Orthorhombic ZrW3S8 from first principles

This crystal was built from NbW3S8 (Pmm2) by replacing Nb by Zr.

How was it computed?
PBE+D3(BJ): plane-wave DFT (VASP), gave the structure

Computing times, on virtual CPUs of a shared server
Method | k-points | One run
PBE+D3(BJ) (VASP) | 9×3×5 | 2.8 min on 2 CPUs
One run is the wall time to compute the 12-atom cell from scratch, at fixed geometry with those k-points, plus any analysis of its bands, orbitals and charges, which differs between methods.

The density of states is a broadened average over interpolated bands, and can be 20% or more from the value at the Fermi level itself. The formation energy's elemental references include the S8 molecule.

Where are the atoms?
data_ZrW3S8
_symmetry_space_group_name_H-M 'Pmm2'
_symmetry_Int_Tables_number 25
_cell_length_a 3.226
_cell_length_b 12.033
_cell_length_c 5.643
_cell_angle_alpha 90
_cell_angle_beta 90
_cell_angle_gamma 90
loop_
_atom_site_label
_atom_site_fract_x
_atom_site_fract_y
_atom_site_fract_z
S1 0.5 0.1281 0.8342
S2 0 0.1281 0.334
S3 0 0.3623 0.6545
S4 0.5 0.3711 0.1801
Zr1 0.5 0.5 0.8197
W1 0 0.5 0.3409
W2 0 0 0.6669
W3 0.5 0 0.1668

What does the calculation predict?
Formation energy (eV/atom): PBE+D3(BJ) gives −1.004
Volume per atom (Å³): PBE+D3(BJ) gives 18.25
Density of states within 0.4 eV of E_F (states/eV per atom): PBE+D3(BJ) gives 0.28

It has no band gap in PBE+D3(BJ), and the states at the Fermi level are mainly W d and S p.